Relaxed structures: KCd2F5

In KCd2F5, one F atom in 20 (3-fold site) was replaced by O, S or Br. All runs used one cell of 32 atoms, in which the atoms and the lattice relaxed.

KCd2F5 (Immm), relaxed in PBEsol0:
{"group": "Immm", "cell": {"a": 3.472, "b": 5.624, "c": 11.736}, "sites": [["Cd", "4j", 0, 0.5, 0.1836], ["F", "2d", 0, 0.5, 0], ["F", "8l", 0, 0.2602, 0.3397], ["K", "2a", 0, 0, 0]]}

O substituting for F (3-fold site) in KCd2F5 (Immm), 1 in 20, spin-polarized, relaxed in r2SCAN:
32
Lattice="-3.4836 5.6998 0.0018 3.4836 5.6998 0.0018 -3.4836 -0.0038 -11.8276" pbc="T T T"
F -3.484 2.89 -11.825
K -3.484 5.697 -11.811
F -5.218 7.033 -10.007
F -1.749 7.033 -10.007
F -5.224 4.31 -9.917
F -1.743 4.31 -9.917
Cd -3.484 2.802 -9.652
Cd -3.484 8.548 -9.666
Cd -5.228 5.644 -8.08
Cd -1.739 5.644 -8.08
O -3.484 7.067 -7.954
F -3.484 4.099 -7.757
F 0 7.114 -7.837
F 0 4.174 -7.742
F -1.717 0.046 -5.892
K -1.779 2.873 -5.881
F -1.767 5.746 -5.891
K -1.705 8.573 -5.879
F -3.484 4.229 -4.022
F 0 4.237 -4.025
F -3.484 7.219 -4.014
F 0 7.215 -4.019
Cd -1.742 5.725 -3.725
Cd 1.742 5.725 -3.725
Cd 0 2.876 -2.166
Cd 0 8.572 -2.166
F -1.741 4.364 -1.885
F 1.741 4.364 -1.885
F -1.741 7.086 -1.877
F 1.741 7.086 -1.877
K 0 0.019 -0.007
F 0 8.615 -0.002

O substituting for F (3-fold site) in KCd2F5 (Immm), 1 in 20, spin-polarized, relaxed in PBEsol:
32
Lattice="-3.4901 5.6825 0.0066 3.4901 5.6825 0.0066 -3.4901 -0.0138 -11.8144" pbc="T T T"
F -3.49 2.889 -11.808
K -3.49 5.665 -11.798
F -3.49 8.607 -11.799
F -5.231 6.993 -10.017
F -1.749 6.993 -10.017
F -5.238 4.271 -9.887
F -1.742 4.271 -9.887
Cd -3.49 2.778 -9.637
Cd -3.49 8.489 -9.633
Cd -5.227 5.614 -8.071
Cd -1.753 5.614 -8.071
O -3.49 7.012 -7.977
F 0 7.062 -7.848
F -3.49 4.054 -7.728
F 0 4.15 -7.712
F -1.708 0.082 -5.885
K -1.779 2.859 -5.869
F -1.782 5.764 -5.878
K -1.711 8.542 -5.862
F -3.49 4.221 -4.011
F 0 4.229 -4.023
F -3.49 7.201 -3.993
F 0 7.197 -4.004
Cd -1.745 5.71 -3.713
Cd 1.745 5.71 -3.713
Cd 0 2.868 -2.163
Cd 0 8.549 -2.152
F -1.741 4.351 -1.881
F 1.741 4.351 -1.881
F -1.741 7.067 -1.861
F 1.741 7.067 -1.861
K 0 0.013 -0.006

O substituting for F (3-fold site) in KCd2F5 (Immm), 1 in 20, spin-polarized, relaxed in HSE06:
32
Lattice="-3.5357 5.7272 0.0005 3.5357 5.7272 0.0005 -3.5357 -0.0012 -11.9387" pbc="T T T"
K -3.536 5.732 -11.919
F -5.305 7.07 -10.107
F -1.767 7.07 -10.107
F -5.306 4.301 -9.962
F -1.765 4.301 -9.962
Cd -3.536 2.804 -9.754
Cd -3.536 8.576 -9.774
Cd -5.312 5.653 -8.142
Cd -1.759 5.653 -8.142
O -3.536 7.043 -8.09
F 0 7.1 -7.959
F -3.536 4.1 -7.83
F 0 4.167 -7.807
F -1.745 0.068 -5.946
K -1.812 2.897 -5.92
F -1.791 5.796 -5.945
K -1.723 8.624 -5.92
F -3.536 4.276 -4.041
F 0 4.286 -4.041
F -3.536 7.252 -4.034
F 0 7.25 -4.037
Cd -1.769 5.765 -3.769
Cd 1.769 5.765 -3.769
Cd 0 2.903 -2.18
Cd 0 8.626 -2.18
F -1.768 4.383 -1.933
F 1.768 4.383 -1.933
F -1.768 7.149 -1.923
F 1.768 7.149 -1.923
K 0 0.031 -0.006
F 0 2.94 0
F 0 8.684 -0.008

S substituting for F (3-fold site) in KCd2F5 (Immm), 1 in 20, spin-polarized, relaxed in r2SCAN:
32
Lattice="-3.5382 5.7038 0.0095 3.5382 5.7038 0.0095 -3.5382 -0.0204 -11.9815" pbc="T T T"
F -5.307 7.006 -10.202
F -1.769 7.006 -10.202
F -5.3 4.243 -10.068
F -1.777 4.243 -10.068
Cd -3.538 8.469 -9.904
Cd -3.538 2.769 -9.797
Cd -5.335 5.611 -8.231
Cd -1.741 5.611 -8.231
F 0 4.196 -8.019
F 0 7.064 -8.016
F -3.538 4.105 -7.9
S -3.538 7.27 -7.552
F -1.725 5.574 -5.949
F -1.813 11.278 -5.939
K -1.919 2.979 -5.77
K -1.619 8.683 -5.761
F 0 7.23 -4.065
F -3.538 4.276 -4.015
F 0 4.257 -4.007
F -3.538 7.196 -4.025
Cd -1.759 5.745 -3.768
Cd 1.759 5.745 -3.768
Cd 0 2.878 -2.186
Cd 0 8.596 -2.193
F -1.764 4.368 -1.924
F 1.764 4.368 -1.924
F -1.753 7.119 -1.931
F 1.753 7.119 -1.931
K 0 0.042 -0.031
F 0 2.88 -0.014
K 0 5.638 0.003
F 0 8.671 -0.047

S substituting for F (3-fold site) in KCd2F5 (Immm), 1 in 20, spin-polarized, relaxed in PBEsol:
32
Lattice="-3.5424 5.6675 0.0118 3.5424 5.6675 0.0118 -3.5424 -0.0252 -11.972" pbc="T T T"
F -5.371 6.904 -10.222
F -1.714 6.904 -10.222
F -5.338 4.172 -10.014
F -1.747 4.172 -10.014
Cd -3.542 8.345 -9.891
Cd -3.542 2.747 -9.789
Cd -5.35 5.588 -8.216
Cd -1.735 5.588 -8.216
F 0 7.045 -7.978
F -3.542 4.119 -7.899
F 0 4.172 -7.906
S -3.542 7.26 -7.631
F -1.746 5.561 -5.942
F -1.797 11.229 -5.93
K -1.897 2.954 -5.783
K -1.646 8.621 -5.771
F 0 7.183 -4.065
F -3.542 4.242 -4.025
F 0 4.237 -4.006
F -3.542 7.16 -4.022
Cd -1.766 5.711 -3.763
Cd 1.766 5.711 -3.763
Cd 0 2.864 -2.184
Cd 0 8.54 -2.194
F -1.776 4.342 -1.924
F 1.776 4.342 -1.924
F -1.757 7.077 -1.928
F 1.757 7.077 -1.928
K 0 0.019 -0.014
F 0 2.924 -0.016
K 0 5.611 -0.015
F 0 8.586 -0.034

S substituting for F (3-fold site) in KCd2F5 (Immm), 1 in 20, spin-polarized, relaxed in PBEsol0:
32
Lattice="-3.5131 5.697 -0.0244 3.5131 5.697 -0.0244 -3.5131 0.0508 -11.9301" pbc="T T T"
K -3.513 5.586 -11.878
F -5.186 7.121 -10.196
F -1.84 7.121 -10.196
F -5.201 4.315 -10.038
F -1.825 4.315 -10.038
Cd -3.513 8.599 -9.966
Cd -3.513 2.781 -9.765
Cd -5.274 5.594 -8.204
Cd -1.752 5.594 -8.204
F 0 4.198 -8.071
F 0 6.984 -8.132
F -3.513 4.021 -7.85
S -3.513 7.215 -7.535
F -1.801 11.267 -5.958
F -1.712 5.57 -5.933
K -1.623 8.707 -5.769
K -1.891 3.01 -5.745
F 0 7.248 -4.084
F -3.513 4.3 -3.996
F 0 4.271 -4.014
F -3.513 7.197 -4.037
Cd -1.739 5.766 -3.779
Cd 1.739 5.766 -3.779
Cd 0 2.909 -2.201
Cd 0 8.623 -2.233
F -1.725 4.4 -1.957
F 1.725 4.4 -1.957
F -1.737 7.166 -1.984
F 1.737 7.166 -1.984
K 0 0.133 -0.094
F 0 8.884 -0.124
F 0 2.837 -0.031

Br substituting for F (3-fold site) in KCd2F5 (Immm), 1 in 20, relaxed in r2SCAN:
32
Lattice="-3.5542 5.7925 0.0076 3.5542 5.7925 0.0076 -3.5542 -0.0158 -11.9224" pbc="T T T"
K -3.554 5.655 -11.881
F -5.318 7.102 -10.114
F -1.79 7.102 -10.114
F -5.275 4.303 -10.046
F -1.833 4.303 -10.046
Cd -3.554 8.676 -9.884
Cd -3.554 2.784 -9.731
Cd -5.373 5.665 -8.193
Cd -1.736 5.665 -8.193
F 0 4.372 -8.056
F 0 7.183 -7.952
F -3.554 4.178 -7.863
Br -3.554 7.427 -7.527
F -1.679 5.608 -5.913
F 1.679 5.608 -5.913
K -1.948 3.057 -5.699
K -1.607 8.849 -5.691
F 0 7.353 -4.057
F 0 4.314 -3.976
F -3.554 4.36 -3.991
F -3.554 7.297 -4.019
Cd -1.758 5.838 -3.75
Cd 1.758 5.838 -3.75
Cd 0 2.921 -2.183
Cd 0 8.735 -2.2
F -1.766 4.435 -1.92
F 1.766 4.435 -1.92
F -1.756 7.243 -1.942
F 1.756 7.243 -1.942
F 0 8.855 -0.069
K 0 0.069 -0.05
F 0 2.859 -0.016

Br substituting for F (3-fold site) in KCd2F5 (Immm), 1 in 20, relaxed in PBEsol:
32
Lattice="-3.5536 5.784 0.0011 3.5536 5.784 0.0011 -3.5536 -0.0024 -11.9042" pbc="T T T"
K -3.554 5.59 -11.841
F -5.317 7.088 -10.128
F -1.79 7.088 -10.128
F -5.268 4.288 -10.015
F -1.839 4.288 -10.015
Cd -3.554 8.657 -9.887
Cd -3.554 2.77 -9.712
Cd -5.37 5.65 -8.185
Cd -1.737 5.65 -8.185
F 0 4.353 -8.012
F 0 7.155 -7.96
F -3.554 4.155 -7.839
Br -3.554 7.404 -7.557
F -1.7 5.614 -5.904
F -1.854 11.398 -5.903
K -1.928 3.067 -5.696
K -1.626 8.851 -5.695
F 0 7.356 -4.066
F 0 4.312 -3.991
F -3.554 4.355 -3.987
F -3.554 7.296 -4.025
Cd -1.756 5.842 -3.746
Cd 1.756 5.842 -3.746
Cd 0 2.93 -2.195
Cd 0 8.736 -2.203
F -1.754 4.448 -1.924
F 1.754 4.448 -1.924
F -1.754 7.253 -1.947
F 1.754 7.253 -1.947
K 0 0.108 -0.066
F 0 8.946 -0.077
F 0 2.862 -0.022

Br substituting for F (3-fold site) in KCd2F5 (Immm), 1 in 20, relaxed in HSE06:
32
Lattice="-3.595 5.8312 -0.0112 3.595 5.8312 -0.0112 -3.595 0.023 -12.0346" pbc="T T T"
K -3.595 5.656 -11.954
F -5.367 7.189 -10.238
F -1.823 7.189 -10.238
F -5.315 4.337 -10.11
F -1.875 4.337 -10.11
Cd -3.595 8.77 -10.033
Cd -3.595 2.814 -9.834
Cd -5.43 5.714 -8.265
Cd -1.76 5.714 -8.265
F 0 4.439 -8.169
F 0 7.223 -8.094
F -3.595 4.223 -7.945
Br -3.595 7.5 -7.665
F -1.718 5.651 -5.977
F -1.877 11.482 -5.988
K -1.961 3.083 -5.757
K -1.634 8.915 -5.768
F -3.595 7.333 -4.06
F 0 7.398 -4.112
F -3.595 4.391 -4.019
F 0 4.359 -4.017
Cd -1.778 5.889 -3.807
Cd 1.778 5.889 -3.807
Cd 0 2.964 -2.216
Cd 0 8.81 -2.235
F -1.775 4.485 -1.973
F 1.775 4.485 -1.973
F -1.775 7.34 -2.017
F 1.775 7.34 -2.017
K 0 0.118 -0.08
F 0 9.029 -0.101
F 0 2.877 -0.032

Br substituting for F (3-fold site) in KCd2F5 (Immm), 1 in 20, relaxed in PBEsol0:
32
Lattice="-3.537 5.747 -0.0032 3.537 5.747 -0.0032 -3.537 0.0064 -11.8493" pbc="T T T"
K -3.537 5.566 -11.779
F -5.284 7.063 -10.071
F -1.79 7.063 -10.071
F -5.234 4.268 -9.965
F -1.84 4.268 -9.965
Cd -3.537 8.625 -9.852
Cd -3.537 2.762 -9.674
Cd -5.34 5.626 -8.144
Cd -1.734 5.626 -8.144
F 0 4.355 -8.026
F 0 7.115 -7.943
F -3.537 4.148 -7.815
Br -3.537 7.383 -7.516
F -1.686 5.57 -5.883
F -1.851 11.317 -5.887
K -1.932 3.042 -5.663
K -1.605 8.789 -5.667
F -3.537 4.331 -3.962
F 0 4.293 -3.961
F -3.537 7.236 -3.997
F 0 7.298 -4.041
Cd -1.748 5.801 -3.738
Cd 1.748 5.801 -3.738
Cd 0 2.91 -2.182
Cd 0 8.678 -2.195
F -1.747 7.213 -1.961
F 1.747 7.213 -1.961
F -1.747 4.41 -1.932
F 1.747 4.41 -1.932
K 0 0.104 -0.068
F 0 8.883 -0.084
F 0 2.835 -0.024
